Crystal record: HfBr2Cl (Amm2)

This crystal was built from ZrBr2Cl (Amm2) by replacing Zr by Hf.

How was it computed?
We optimised the atoms and lattice with plane-wave HSE06+D3 in VASP, keeping the symmetry. We then ran N12 (VASP) on the result. For comparison we relaxed it with r2SCAN+D3(BJ) (VASP) and rev-vdW-DF2 (VASP).

Computing times, on virtual CPUs of a shared AMD EPYC server
Method | k-points | One run
HSE06+D3 (VASP) | 3×3×3 | 6.5 min on 12 CPUs
rev-vdW-DF2 (VASP) | 6×6×6 | 2 min on 2 CPUs
r2SCAN+D3(BJ) (VASP) | 6×6×6 | 3.8 min on 2 CPUs
N12 (VASP) | 6×6×6 | 5.3 min on 1 CPU
One run is the wall time to compute the 8-atom cell from scratch, at fixed geometry with those k-points, plus any analysis of its bands, orbitals and charges, which differs between methods. Semilocal runs correct the energies, forces and stresses of HSE06+D3 (VASP) for a coarse k-mesh, and a single run's time leaves them out.

The formation energy's elemental references include the Br2 molecule. HSE06+D3 (VASP): In tests on layered crystals, this functional mostly had a layer's own lattice within 1%, but put the layers 2 to 3% too far apart. N12 is a nonseparable gradient functional of the Minnesota family, fitted to molecules and solids. N12 typically makes a semiconductor's gap 0.9 eV too narrow. The HSE06+D3 k-mesh is coarse, which can put its gap about 0.05 eV off. The density of states is a broadened average over interpolated bands, and can be 20% or more from the value at the Fermi level itself.

Where are the atoms?
Orthorhombic, Amm2 (No. 38), with a = 6.119 Å, b = 11.767 Å, c = 6.918 Å
Cl 4e (1/2, 0.1447, 0.144)
Br 2a (0, 0, 0.319), 2b (1/2, 0, 0.690), 4d (0, 0.3372, 0.349)
Hf 4c (0.239, 0, 0.001)

What does the calculation predict?
Method | Band gap (eV) | Formation energy (eV/atom) | Volume per atom (Å³) | Density of states at E_F (states/eV per atom)
HSE06+D3 | 0.93 | n/a | 31.13 | n/a
r2SCAN+D3(BJ) | 0.24 | −1.816 | 29.18 | n/a
rev-vdW-DF2 | 0.00 | −1.670 | 28.45 | 0.48
N12 | 0.10 | n/a | n/a | n/a